Relaxed structures: In5AlP4As2

In In5AlP4As2, every P atom was replaced by N or Sb. Each began in the structure of In5AlP4As2, and the atoms and the lattice relaxed within its symmetry.

In5AlP4As2 (P3m1), relaxed in r2SCAN+D3(BJ) (our DFT code):
{"group": "P3m1", "cell": {"a": 4.144, "c": 20.456}, "sites": [["Al", "1a", 0, 0, 0.1709], ["As", "1c", "2/3", "1/3", 0.1342], ["As", "1c", "2/3", "1/3", 0.7907], ["In", "1a", 0, 0, 0.4958], ["In", "1a", 0, 0, 0.8384], ["In", "1c", "2/3", "1/3", 0.0051], ["In", "1c", "2/3", "1/3", 0.3291], ["In", "1c", "2/3", "1/3", 0.6624], ["P", "1a", 0, 0, 0.2866], ["P", "1a", 0, 0, 0.6204], ["P", "1a", 0, 0, 0.9628], ["P", "1c", "2/3", "1/3", 0.4536]]}

In5AlP4As2 (P3m1), relaxed in r2SCAN50 (our DFT code):
{"group": "P3m1", "cell": {"a": 4.122, "c": 20.319}, "sites": [["Al", "1a", 0, 0, 0.1708], ["As", "1c", "2/3", "1/3", 0.1336], ["As", "1c", "2/3", "1/3", 0.7909], ["In", "1a", 0, 0, 0.4959], ["In", "1a", 0, 0, 0.838], ["In", "1c", "2/3", "1/3", 0.0046], ["In", "1c", "2/3", "1/3", 0.3292], ["In", "1c", "2/3", "1/3", 0.6626], ["P", "1a", 0, 0, 0.2871], ["P", "1a", 0, 0, 0.6208], ["P", "1a", 0, 0, 0.9626], ["P", "1c", "2/3", "1/3", 0.454]]}

In5AlN4As2 (P3m1), relaxed in r2SCAN (our DFT code):
{"group": "P3m1", "cell": {"a": 3.718, "c": 18.461}, "sites": [["Al", "1a", 0, 0, 0.1994], ["As", "1c", "2/3", "1/3", 0.1455], ["As", "1c", "2/3", "1/3", 0.7781], ["In", "1a", 0, 0, 0.4831], ["In", "1a", 0, 0, 0.8516], ["In", "1c", "2/3", "1/3", 0.0034], ["In", "1c", "2/3", "1/3", 0.3341], ["In", "1c", "2/3", "1/3", 0.6327], ["N", "1a", 0, 0, 0.3012], ["N", "1a", 0, 0, 0.6015], ["N", "1a", 0, 0, 0.9677], ["N", "1c", "2/3", "1/3", 0.4519]]}

In5AlN4As2 (P3m1), relaxed in PBEsol (our DFT code):
{"group": "P3m1", "cell": {"a": 3.703, "c": 18.445}, "sites": [["Al", "1a", 0, 0, 0.1996], ["As", "1c", "2/3", "1/3", 0.1447], ["As", "1c", "2/3", "1/3", 0.7777], ["In", "1a", 0, 0, 0.4832], ["In", "1a", 0, 0, 0.8517], ["In", "1c", "2/3", "1/3", 0.0031], ["In", "1c", "2/3", "1/3", 0.3343], ["In", "1c", "2/3", "1/3", 0.6327], ["N", "1a", 0, 0, 0.3018], ["N", "1a", 0, 0, 0.6015], ["N", "1a", 0, 0, 0.9676], ["N", "1c", "2/3", "1/3", 0.452]]}

In5AlN4As2 (P3m1), relaxed in HSE06 (our DFT code):
{"group": "P3m1", "cell": {"a": 3.708, "c": 18.445}, "sites": [["Al", "1a", 0, 0, 0.2001], ["As", "1c", "2/3", "1/3", 0.1455], ["As", "1c", "2/3", "1/3", 0.7778], ["In", "1a", 0, 0, 0.483], ["In", "1a", 0, 0, 0.8518], ["In", "1c", "2/3", "1/3", 0.0031], ["In", "1c", "2/3", "1/3", 0.3341], ["In", "1c", "2/3", "1/3", 0.6325], ["N", "1a", 0, 0, 0.3019], ["N", "1a", 0, 0, 0.6012], ["N", "1a", 0, 0, 0.9674], ["N", "1c", "2/3", "1/3", 0.4517]]}

In5AlSb4As2 (P3m1), relaxed in r2SCAN (our DFT code):
{"group": "P3m1", "cell": {"a": 4.471, "c": 22.162}, "sites": [["Al", "1a", 0, 0, 0.1576], ["As", "1c", "2/3", "1/3", 0.1288], ["As", "1c", "2/3", "1/3", 0.796], ["In", "1a", 0, 0, 0.5013], ["In", "1a", 0, 0, 0.8327], ["In", "1c", "2/3", "1/3", 0.0085], ["In", "1c", "2/3", "1/3", 0.3262], ["In", "1c", "2/3", "1/3", 0.6765], ["Sb", "1a", 0, 0, 0.2787], ["Sb", "1a", 0, 0, 0.6288], ["Sb", "1a", 0, 0, 0.9609], ["Sb", "1c", "2/3", "1/3", 0.4538]]}

In5AlSb4As2 (P3m1), relaxed in PBEsol (our DFT code):
{"group": "P3m1", "cell": {"a": 4.45, "c": 22.025}, "sites": [["Al", "1a", 0, 0, 0.1565], ["As", "1c", "2/3", "1/3", 0.1294], ["As", "1c", "2/3", "1/3", 0.7967], ["In", "1a", 0, 0, 0.5014], ["In", "1a", 0, 0, 0.8326], ["In", "1c", "2/3", "1/3", 0.0089], ["In", "1c", "2/3", "1/3", 0.3259], ["In", "1c", "2/3", "1/3", 0.677], ["Sb", "1a", 0, 0, 0.2783], ["Sb", "1a", 0, 0, 0.6288], ["Sb", "1a", 0, 0, 0.961], ["Sb", "1c", "2/3", "1/3", 0.4536]]}

In5AlSb4As2 (P3m1), relaxed in r2SCAN+D3(BJ) (our DFT code):
{"group": "P3m1", "cell": {"a": 4.446, "c": 22.055}, "sites": [["Al", "1a", 0, 0, 0.1574], ["As", "1c", "2/3", "1/3", 0.129], ["As", "1c", "2/3", "1/3", 0.7962], ["In", "1a", 0, 0, 0.5014], ["In", "1a", 0, 0, 0.8328], ["In", "1c", "2/3", "1/3", 0.0087], ["In", "1c", "2/3", "1/3", 0.3262], ["In", "1c", "2/3", "1/3", 0.6766], ["Sb", "1a", 0, 0, 0.2785], ["Sb", "1a", 0, 0, 0.6287], ["Sb", "1a", 0, 0, 0.9609], ["Sb", "1c", "2/3", "1/3", 0.4537]]}

In5AlSb4As2 (P3m1), relaxed in r2SCAN50 (our DFT code):
{"group": "P3m1", "cell": {"a": 4.407, "c": 21.818}, "sites": [["Al", "1a", 0, 0, 0.1591], ["As", "1c", "2/3", "1/3", 0.1286], ["As", "1c", "2/3", "1/3", 0.7954], ["In", "1a", 0, 0, 0.5008], ["In", "1a", 0, 0, 0.8327], ["In", "1c", "2/3", "1/3", 0.0078], ["In", "1c", "2/3", "1/3", 0.327], ["In", "1c", "2/3", "1/3", 0.675], ["Sb", "1a", 0, 0, 0.28], ["Sb", "1a", 0, 0, 0.6285], ["Sb", "1a", 0, 0, 0.9607], ["Sb", "1c", "2/3", "1/3", 0.4544]]}

In5AlSb4As2 (P3m1), relaxed in HSE06 (VASP):
{"group": "P3m1", "cell": {"a": 4.466, "c": 22.102}, "sites": [["Al", "1a", 0, 0, 0.1578], ["As", "1c", "2/3", "1/3", 0.1288], ["As", "1c", "2/3", "1/3", 0.7959], ["In", "1a", 0, 0, 0.5011], ["In", "1a", 0, 0, 0.8328], ["In", "1c", "2/3", "1/3", 0.0084], ["In", "1c", "2/3", "1/3", 0.3262], ["In", "1c", "2/3", "1/3", 0.676], ["Sb", "1a", 0, 0, 0.279], ["Sb", "1a", 0, 0, 0.6287], ["Sb", "1a", 0, 0, 0.9612], ["Sb", "1c", "2/3", "1/3", 0.454]]}
